Relaxed structures: Fe5Co3Ni6

In Fe5Co3Ni6, every Fe atom was replaced by Mn or Cu. Each began in the structure of Fe5Co3Ni6, and the atoms and the lattice relaxed within its symmetry.

Cu5Co3Ni6 (Cm), spin-polarized, relaxed in r2SCAN:
{"group": "Cm", "cell": {"a": 20.624, "b": 2.488, "c": 5.979, "beta": 95.31}, "sites": [["Co", "2a", 0.2748, 0.5, 0.3561], ["Co", "2a", 0.346, 0, 0.623], ["Co", "2a", 0.4374, 0.5, 0.5081], ["Cu", "2a", 0.0123, 0.5, 0.7974], ["Cu", "2a", 0.2026, 0, 0.0585], ["Cu", "2a", 0.2972, 0.5, 0.9362], ["Cu", "2a", 0.4167, 0.5, 0.9206], ["Cu", "2a", 0.4897, 0, 0.2054], ["Ni", "2a", 0.0608, 0, 0.4911], ["Ni", "2a", 0.0855, 0, 0.0857], ["Ni", "2a", 0.1303, 0.5, 0.7712], ["Ni", "2a", 0.1542, 0.5, 0.3691], ["Ni", "2a", 0.225, 0, 0.6482], ["Ni", "2a", 0.3674, 0, 0.2297]]}
